Computed properties of Sr2RuMnO6 (P4/mcc)

Sr2RuMnO6 was modelled from Sr2RuMnO6 (I4/m) by rearranging the Mn and Ru atoms into a pattern of space group P4/mcc.

How was it computed?
Structure relaxed by r2SCAN in the program VASP. Relaxed separately: PBEsol (Quantum ESPRESSO).

Computing times, on virtual CPUs of a shared Intel Xeon server
Method | k-points | One run
r2SCAN (VASP) | 6×6×4 | not given
r2SCAN (GPAW) | 6×6×4 | 21 min on 8 CPUs
PBEsol (Quantum ESPRESSO) | 6×6×4 | not given
mBEEF (VASP) | 6×6×4 | not given
HSE06 (VASP) | 3×3×2 | not given
PBEsol+DMFT (w2dynamics) | 6×6×4 | not given
One run is the wall time to compute the 20-atom cell from scratch, at fixed geometry with those k-points, plus any analysis of its bands, orbitals and charges, which differs between methods. DMFT's k-points and times are for primitive cells, which can have fewer atoms, and one run covers its bands and all the iterations of its loop.

A machine-learned potential finds that this structure, once disturbed, distorts and gains at least 11 meV per atom. r2SCAN tends to overstate a metal's moments. The formation energy's elemental references include antiferromagnetic fcc Mn. The density of states is a broadened average over interpolated bands, and can be 20% or more from the value at the Fermi level itself. Bulk Sr2RuMnO6 (P4/mcc order) was computed with parallel spins. At its relaxed geometry under PBEsol, one antiparallel start ends within 15 meV per magnetic atom, so the true order is left open. That test may not hold for r2SCAN, which finds much larger moments.

Where are the atoms?
data_Sr2RuMnO6
_symmetry_space_group_name_H-M 'P4/mcc'
_symmetry_Int_Tables_number 124
_cell_length_a 5.453
_cell_length_b 5.453
_cell_length_c 7.868
_cell_angle_alpha 90
_cell_angle_beta 90
_cell_angle_gamma 90
loop_
_atom_site_label
_atom_site_fract_x
_atom_site_fract_y
_atom_site_fract_z
O1 0 0 0.25
O2 0.5 0.5 0.25
O3 0.2799 0.2119 0
Mn1 0 0 0
Ru1 0.5 0.5 0
Sr1 0 0.5 0.25

What is known of its stability?
At 0 K, the machine-learned potential CHGNet 0.3.0 finds it unstable, with imaginary vibration at the zone centre (down to 63i cm⁻¹). In r2SCAN another ordering, of space group P4/mbm, lies 17 meV/atom lower.

What does the calculation predict?
Formation energy (eV/atom): r2SCAN gives −2.346
Spin moment per atom (μB): r2SCAN gives 0.55, PBEsol gives 0.33
Volume per atom (Å³): r2SCAN gives 11.70
Density of states within 0.4 eV of E_F (states/eV per atom): r2SCAN gives 0.23, PBEsol gives 0.49

It has no band gap in r2SCAN, and the states at the Fermi level are mainly Ru d and Mn d. Dynamical mean-field theory (PBEsol+DMFT in w2dynamics; U = 6.8 eV and J = 0.76 eV on Mn d; U = 4.8 eV and J = 0.62 eV on Ru d; a static U of 8 eV on O p) describes the paramagnet at 600 K. Such results depend on U and J, and some true Mott insulators stay metals. The paramagnet is a metal whose carriers scatter off the localised d electrons of Mn, so no mass enhancement is given. It has unscreened d moments of up to 2.9 μB.

What has been measured?
A sample of this composition has been made, with a cell that fits I4/mcm (King et al., 2011).